Relaxed structures: ZrO2

A uniaxial stress strained ZrO2 along [100]. Positive strain is tensile. The atoms and the rest of the lattice relaxed, so that the only stress is the imposed one.

ZrO2 (P42/nmc), -1% uniaxial strain along [100], relaxed in PBEsol (VASP):
{"group": "Pmmn", "origin": 2, "cell": {"a": 3.551, "b": 3.608, "c": 5.181}, "sites": [["O", "2b", 0.25, 0.75, 0.0482], ["O", "2b", 0.25, 0.75, 0.5466], ["Zr", "2a", 0.25, 0.25, 0.249]]}

ZrO2 (P42/nmc), +1% uniaxial strain along [100], relaxed in PBEsol (VASP):
{"group": "Pmmn", "origin": 2, "cell": {"a": 3.566, "b": 3.623, "c": 5.172}, "sites": [["O", "2b", 0.25, 0.75, 0.0488], ["O", "2b", 0.25, 0.75, 0.5472], ["Zr", "2a", 0.25, 0.25, 0.2489]]}

ZrO2 (P42/nmc), +2% uniaxial strain along [100], relaxed in PBEsol (VASP):
{"group": "Pmmn", "origin": 2, "cell": {"a": 3.546, "b": 3.659, "c": 5.169}, "sites": [["O", "2b", 0.25, 0.75, 0.0499], ["O", "2b", 0.25, 0.75, 0.5468], ["Zr", "2a", 0.25, 0.25, 0.2479]]}

ZrO2 (P42/nmc), +2% uniaxial strain along [100], other dimensions held, relaxed in PBEsol (VASP):
{"group": "Pmmn", "origin": 2, "cell": {"a": 3.587, "b": 3.659, "c": 5.176}, "sites": [["O", "2b", 0.25, 0.75, 0.0514], ["O", "2b", 0.25, 0.75, 0.5497], ["Zr", "2a", 0.25, 0.25, 0.2485]]}
